Relaxed structures: SnBiSbTe4

One point defect at a time was put into a sheet of SnBiSbTe4: Sb vacancy; Bi-on-Sb antisite. The perfect cell has 28 atoms. Its lattice was held, and the atoms relaxed.

A neutral Bi-on-Sb antisite in a sheet of SnBiSbTe4, 28-atom cell, relaxed in PBE (GPAW):
28
Lattice="0 8.8031 0 -7.6237 -4.4016 0 0 0 24.1872" pbc="T T F"
Te -3.812 -2.201 6.484
Te -0.003 0.005 6.474
Te -3.806 2.201 6.474
Te -0.003 4.397 6.474
Bi -6.354 -2.201 8.203
Bi -2.541 0 8.203
Bi -6.353 2.201 8.175
Bi -2.541 4.401 8.203
Te -5.086 0.006 10.284
Te -1.271 2.201 10.293
Te -5.086 4.395 10.284
Te -1.263 6.602 10.284
Sn -3.812 -2.201 12.129
Sn -0.002 0.003 12.2
Sn -3.808 2.201 12.2
Sn -0.002 4.398 12.2
Te -6.335 -2.201 14.065
Te -2.55 -0.016 14.065
Te -6.353 2.201 14.084
Te -2.55 4.417 14.065
Sb -5.089 0.011 16.079
Bi -1.271 2.201 16.068
Sb -5.089 4.39 16.079
Sb -1.257 6.602 16.079
Te -3.812 -2.201 17.703
Te -7.586 0.065 17.738
Te -3.887 2.201 17.738
Te -7.586 4.337 17.738
